Relaxed structures: ScInAl2O6

One point defect at a time was put into ScInAl2O6: In-on-Sc antisite; In-on-Al antisite (site 1 of 2). The perfect cell has 40 atoms. Its lattice was held, and the atoms relaxed.

ScInAl2O6 (R3), relaxed in r2SCAN (VASP):
{"group": "R3", "cell": {"a": 5.057, "c": 13.946}, "sites": [["Al", "3a", 0, 0, 0.1536], ["Al", "3a", 0, 0, 0.8455], ["In", "3a", 0, 0, 0.6353], ["O", "9b", 0.0172, 0.3721, 0.4244], ["O", "9b", 0.0562, 0.7053, 0.9105], ["Sc", "3a", 0, 0, 0.3608]]}

A neutral In-on-Sc antisite in ScInAl2O6 (R3), 40-atom cell, relaxed in r2SCAN (VASP):
{"group": "R3", "cell": {"a": 10.114, "c": 13.946}, "sites": [["Al", "3a", 0, 0, 0.1533], ["Al", "3a", 0, 0, 0.8454], ["Al", "9b", 0.0002, 0.5001, 0.8455], ["Al", "9b", 0.1671, 0.8327, 0.4873], ["In", "3a", 0, 0, 0.3633], ["In", "3a", 0, 0, 0.6357], ["In", "9b", 0.0016, 0.5008, 0.6355], ["O", "9b", 0.0086, 0.6945, 0.5777], ["O", "9b", 0.009, 0.1943, 0.5765], ["O", "9b", 0.0173, 0.1583, 0.2424], ["O", "9b", 0.0192, 0.8447, 0.0908], ["O", "9b", 0.0195, 0.3449, 0.0907], ["O", "9b", 0.1501, 0.6757, 0.0914], ["O", "9b", 0.1572, 0.1472, 0.7581], ["O", "9b", 0.1755, 0.0289, 0.9105], ["Sc", "9b", 0, 0.5003, 0.361]]}

A neutral In-on-Sc antisite in ScInAl2O6 (R3), 40-atom cell, relaxed in PBEsol (GPAW):
{"group": "R3", "cell": {"a": 10.132, "c": 13.916}, "sites": [["Al", "3a", 0, 0, 0.1528], ["Al", "3a", 0, 0, 0.8456], ["Al", "9b", 0.0003, 0.5001, 0.8457], ["Al", "9b", 0.1673, 0.8326, 0.4868], ["In", "3a", 0, 0, 0.3633], ["In", "3a", 0, 0, 0.6357], ["In", "9b", 0.0019, 0.5011, 0.6354], ["O", "9b", 0.0092, 0.6948, 0.5785], ["O", "9b", 0.0096, 0.1945, 0.5773], ["O", "9b", 0.0165, 0.1577, 0.243], ["O", "9b", 0.0182, 0.8432, 0.0903], ["O", "9b", 0.0185, 0.3434, 0.0902], ["O", "9b", 0.1508, 0.6763, 0.0908], ["O", "9b", 0.1566, 0.1481, 0.7576], ["O", "9b", 0.1761, 0.0292, 0.9114], ["Sc", "9b", 0, 0.5003, 0.3605]]}

A neutral In-on-Al antisite (site 1 of 2) in ScInAl2O6 (R3), 40-atom cell, relaxed in r2SCAN (VASP):
{"group": "R3", "cell": {"a": 10.114, "c": 13.946}, "sites": [["Al", "3a", 0, 0, 0.8466], ["Al", "9b", 0.0001, 0.4992, 0.1534], ["Al", "9b", 0.1695, 0.8277, 0.1787], ["In", "3a", 0, 0, 0.1431], ["In", "3a", 0, 0, 0.6358], ["In", "9b", 0.1663, 0.83, 0.9673], ["O", "9b", 0.0097, 0.1932, 0.5775], ["O", "9b", 0.0108, 0.6975, 0.5766], ["O", "9b", 0.0189, 0.3421, 0.0931], ["O", "9b", 0.0212, 0.8223, 0.087], ["O", "9b", 0.0292, 0.1714, 0.2493], ["O", "9b", 0.1583, 0.1442, 0.758], ["O", "9b", 0.1594, 0.6717, 0.0928], ["O", "9b", 0.1746, 0.0269, 0.9123], ["Sc", "3a", 0, 0, 0.3602], ["Sc", "9b", 0.0076, 0.5013, 0.3588]]}

A neutral In-on-Al antisite (site 1 of 2) in ScInAl2O6 (R3), 40-atom cell, relaxed in PBEsol (GPAW):
{"group": "R3", "cell": {"a": 10.132, "c": 13.916}, "sites": [["Al", "3a", 0, 0, 0.8468], ["Al", "9b", 0.166, 0.3333, 0.4861], ["Al", "9b", 0.1694, 0.8281, 0.1789], ["In", "3a", 0, 0, 0.1425], ["In", "3a", 0, 0, 0.6357], ["In", "9b", 0.1664, 0.8302, 0.9672], ["O", "9b", 0.0103, 0.1936, 0.5783], ["O", "9b", 0.0111, 0.6974, 0.5775], ["O", "9b", 0.0179, 0.3407, 0.0926], ["O", "9b", 0.0203, 0.8218, 0.0867], ["O", "9b", 0.0284, 0.1699, 0.2498], ["O", "9b", 0.1576, 0.1453, 0.7575], ["O", "9b", 0.1606, 0.6725, 0.0922], ["O", "9b", 0.1753, 0.0273, 0.9132], ["Sc", "3a", 0, 0, 0.3595], ["Sc", "9b", 0.0072, 0.5011, 0.3585]]}
